Relaxed structures: Ca2Al2O5

The amount of Ag in Ca2Al2O5 was varied, by putting it in place of one Al atom (6-fold site) in cells of 36 and 18 atoms. In each cell the atoms and the lattice relaxed.

Ag substituting for Al (6-fold site) in Ca2Al2O5 (Ima2), 12.5% Ag, relaxed in HSE06:
36
Lattice="0.0349 -5.4768 -5.268 -0.0293 5.4852 -5.2768 7.2597 -2.7849 2.6346" pbc="T T T"
O 0.133 -1.336 -9.222
O 3.678 -1.927 -8.671
O 2.123 0.335 -8.028
Al 3.675 -0.419 -7.721
O 0.178 -1.364 -6.607
O 7.105 -1.399 -6.596
O 3.632 -0.878 -5.999
O 2.043 -3.102 -5.379
O 5.178 -3.113 -5.367
Al 7.222 -2.787 -5.265
Al 0.046 -2.737 -5.298
Ca 5.648 0.089 -5.292
Ca 1.656 0.204 -5.257
O 1.857 2.532 -5.348
Ca 1.607 -5.365 -5.162
Ca 5.695 -5.363 -5.235
Al 3.61 -2.374 -5.057
O 7.109 -1.452 -3.976
O 0.27 -1.422 -4
O 7.049 -6.893 -3.916
O 3.635 -1.973 -3.317
O 2.486 0.62 -3.05
O 5.295 -5.232 -2.747
Ag 0.014 0.005 -2.655
Al 7.221 -0.04 -2.66
O 5.341 0.25 -2.746
Ca 1.594 2.643 -2.667
Ca 5.653 -2.955 -2.596
Ca 1.595 -2.923 -2.61
Ca 5.622 2.562 -2.56
Al 3.734 -0.392 -2.48
O 0.231 -1.376 -1.311
O 7.007 -1.348 -1.337
O 3.598 -0.775 -0.723
O 4.758 -3.383 -0.422
Al 3.516 -2.361 0.138

Ag substituting for Al (6-fold site) in Ca2Al2O5 (Ima2), 12.5% Ag, relaxed in PBEsol:
36
Lattice="0.0366 -5.4821 -5.265 -0.0304 5.4812 -5.264 7.2343 -2.7848 2.6278" pbc="T T T"
O 0.138 -1.341 -9.22
O 3.666 -1.945 -8.646
O 2.086 0.324 -8.02
Al 3.654 -0.419 -7.708
O 0.19 -1.38 -6.606
O 7.077 -1.394 -6.577
O 3.617 -0.866 -5.975
O 2.03 -3.122 -5.387
O 5.169 -3.127 -5.373
Al 7.228 -2.793 -5.26
Al 0.052 -2.743 -5.293
Ca 5.634 0.085 -5.284
O 1.851 2.507 -5.328
Ca 1.599 -5.373 -5.18
Ca 5.673 -5.364 -5.218
Ca 1.648 0.196 -5.237
Al 3.599 -2.385 -5.053
O 7.083 -1.467 -3.958
O 0.292 -1.421 -4.008
O 6.986 -6.916 -3.887
O 3.623 -1.99 -3.303
O 2.461 0.625 -3.056
O 5.278 -5.221 -2.756
O 5.32 0.272 -2.775
Al 7.193 -0.044 -2.658
Ca 1.58 2.636 -2.675
Ca 5.641 -2.957 -2.595
Ca 1.594 -2.924 -2.609
Ag 0.005 0.002 -2.647
Al 3.717 -0.391 -2.481
Ca 5.596 2.566 -2.536
O 0.29 -1.396 -1.316
O 6.943 -1.327 -1.323
O 3.59 -0.765 -0.713
O 4.75 -3.402 -0.449
Al 3.515 -2.368 0.137

Ag substituting for Al (6-fold site) in Ca2Al2O5 (Ima2), 12.5% Ag, relaxed in r2SCAN:
36
Lattice="0.0385 -5.4867 -5.2713 -0.0317 5.4913 -5.276 7.2515 -2.792 2.6334" pbc="T T T"
O 0.136 -1.341 -9.226
O 3.675 -1.93 -8.674
O 2.109 0.328 -8.028
Al 3.668 -0.422 -7.722
O 0.182 -1.369 -6.61
O 7.097 -1.406 -6.596
O 3.627 -0.882 -6
O 2.04 -3.113 -5.386
O 5.175 -3.124 -5.372
Al 7.228 -2.797 -5.269
Al 0.05 -2.743 -5.3
Ca 5.645 0.081 -5.295
Ca 1.653 0.198 -5.254
O 1.855 2.526 -5.34
Ca 1.608 -5.378 -5.18
Ca 5.686 -5.375 -5.235
Al 3.607 -2.384 -5.062
O 7.102 -1.463 -3.975
O 0.285 -1.434 -4.009
O 7.025 -6.904 -3.906
O 3.632 -1.977 -3.322
O 2.479 0.622 -3.048
O 5.334 0.251 -2.757
O 5.291 -5.237 -2.745
Ag 0.011 0.004 -2.654
Al 7.212 -0.045 -2.662
Ca 1.586 2.647 -2.67
Ca 5.65 -2.959 -2.6
Ca 1.6 -2.926 -2.611
Ca 5.609 2.564 -2.561
Al 3.729 -0.395 -2.484
O 0.255 -1.39 -1.306
O 6.982 -1.341 -1.341
O 3.594 -0.783 -0.727
O 4.757 -3.395 -0.423
Al 3.516 -2.368 0.139

Ag substituting for Al (6-fold site) in Ca2Al2O5 (Ima2), 25% Ag, relaxed in HSE06:
18
Lattice="0 0 -5.3106 0.0709 -5.5394 0 -7.2942 -2.6763 -2.6553" pbc="T T T"
O -7.024 -4.105 -6.626
O -3.567 -4.62 -6.108
O -4.737 -2.054 -5.691
O -1.848 -2.469 -5.387
Ca -5.606 -5.588 -5.291
Al 0.035 -2.77 -5.308
Ca -1.626 -5.698 -5.179
Al -3.479 -3.092 -5.167
O -0.199 -4.111 -3.97
O -6.994 -4.064 -3.934
O -3.657 -3.596 -3.453
O -2.487 -6.162 -3.036
O -5.375 -5.747 -2.732
Ca -1.618 -2.628 -2.635
Ag 0 0 -2.62
Al -3.744 -5.124 -2.512
Ca -5.597 -2.518 -2.524
O -0.229 -4.152 -1.278

Ag substituting for Al (6-fold site) in Ca2Al2O5 (Ima2), 25% Ag, relaxed in PBEsol:
18
Lattice="0 0 -5.3004 0.082 -5.5386 0 -7.2632 -2.661 -2.6502" pbc="T T T"
O -6.961 -4.1 -6.61
O -3.549 -4.622 -6.085
O -4.723 -2.029 -5.698
O -1.834 -2.438 -5.393
Ca -5.577 -5.577 -5.28
Al 0.041 -2.769 -5.298
Ca -1.612 -5.681 -5.164
Al -3.467 -3.076 -5.157
O -0.22 -4.099 -3.96
O -6.899 -4.053 -3.915
O -3.632 -3.578 -3.435
O -2.458 -6.171 -3.048
O -5.347 -5.762 -2.743
Ca -1.605 -2.623 -2.63
Ag 0 0 -2.607
Al -3.714 -5.124 -2.507
Ca -5.569 -2.518 -2.514
O -0.282 -4.146 -1.265

Ag substituting for Al (6-fold site) in Ca2Al2O5 (Ima2), 25% Ag, relaxed in r2SCAN:
18
Lattice="0 0 -5.3138 0.0807 -5.5542 0 -7.2721 -2.6703 -2.6569" pbc="T T T"
O -6.985 -4.113 -6.634
O -3.551 -4.621 -6.115
O -4.723 -2.046 -5.694
O -1.839 -2.462 -5.392
Ca -5.584 -5.592 -5.293
Al 0.04 -2.777 -5.309
Ca -1.614 -5.705 -5.185
Al -3.468 -3.093 -5.171
O -0.207 -4.111 -3.977
O -6.942 -4.071 -3.927
O -3.64 -3.604 -3.458
O -2.468 -6.178 -3.037
O -5.352 -5.762 -2.735
Ca -1.608 -2.632 -2.636
Ag 0 0 -2.619
Al -3.723 -5.131 -2.514
Ca -5.577 -2.519 -2.529
O -0.25 -4.154 -1.27
